Crystal record: NbSbO5 (Cmc21)

NbSbO5 was derived from V2O5 (Cmcm) by replacing V by Sb, then replacing 50% of the Sb by Nb in an ordered pattern.

How was it computed?
The geometry is from PBEsol (Quantum ESPRESSO, 40 Ry cutoff) under symmetry constraints. Single-point runs followed with the hybrid HSE06@PBE (GPAW). Values from the machine-learned potential SevenNet-0 follow a separate relaxation.

Computing times, on virtual CPUs of a shared server
Method | k-points | One run
PBEsol (Quantum ESPRESSO) | 7×7×3 | 3.1 min on 6 CPUs
r2SCAN (VASP) | 7×7×3 | not given
HSE06@PBE (GPAW) | 4×4×2 | not given
SevenNet-0 | n/a | under 1 s on 1 CPU
One run is the wall time to compute the 14-atom cell from scratch, at fixed geometry with those k-points, plus any analysis of its bands, orbitals and charges, which differs between methods.

Where are the atoms?
data_NbSbO5
_symmetry_space_group_name_H-M 'Cmc21'
_symmetry_Int_Tables_number 36
_cell_length_a 3.857
_cell_length_b 10.403
_cell_length_c 9.921
_cell_angle_alpha 90
_cell_angle_beta 90
_cell_angle_gamma 90
loop_
_atom_site_label
_atom_site_fract_x
_atom_site_fract_y
_atom_site_fract_z
O1 0 0.3173 0.247
O2 0 0.5225 0.3873
O3 0 0.212 0.9611
O4 0 0.1604 0.541
O5 0 0.5709 0.1126
Nb1 0 0.3437 0.436
Sb1 0 0.3893 0.065

Nb has 6 O at 1.89 to 2.17 Å; Sb has 6 O at 1.95 to 2.11 Å.

What does the calculation predict?
Property | Method and value
Band gap (eV) | PBEsol gives 2.51, HSE06@PBE gives 4.23
Formation energy (eV/atom) | PBEsol gives −1.939, SevenNet-0 gives −1.859
Volume per atom (Å³) | PBEsol gives 14.22, SevenNet-0 gives 14.67
Bulk modulus (GPa) | SevenNet-0 gives 94
Harmonic-mean electron mass (m_e) | PBEsol gives 1.488

In PBEsol the gap is nearly direct; the valence edge is mainly O p; the conduction edge is mainly O p and Sb s.

What is known of its stability?
At 0 K, SevenNet-0 finds no imaginary vibration in a supercell of 56 atoms.